Relaxed structures: LiVNBr

In LiVNBr at 4 GPa, every V atom was replaced by Cr or Mn. Each began in the structure of LiVNBr, and the atoms and the lattice relaxed at 4 GPa within its symmetry.

LiCrNBr (P-6m2), at 4 GPa, spin-polarized, relaxed in PBE+D3(BJ) (VASP):
{"group": "P-6m2", "cell": {"a": 2.962, "c": 12.137}, "sites": [["Br", "2i", "2/3", "1/3", 0.3503], ["Cr", "1d", "1/3", "2/3", 0.5], ["Cr", "1e", "2/3", "1/3", 0], ["Li", "2g", 0, 0, 0.1719], ["N", "2h", "1/3", "2/3", 0.0946]]}

LiMnNBr (P-6m2), at 4 GPa, spin-polarized, relaxed in PBE+D3(BJ) (VASP):
{"group": "P-6m2", "cell": {"a": 3.022, "c": 12.055}, "sites": [["Br", "2i", "2/3", "1/3", 0.3425], ["Li", "2g", 0, 0, 0.1734], ["Mn", "1d", "1/3", "2/3", 0.5], ["Mn", "1e", "2/3", "1/3", 0], ["N", "2h", "1/3", "2/3", 0.0919]]}
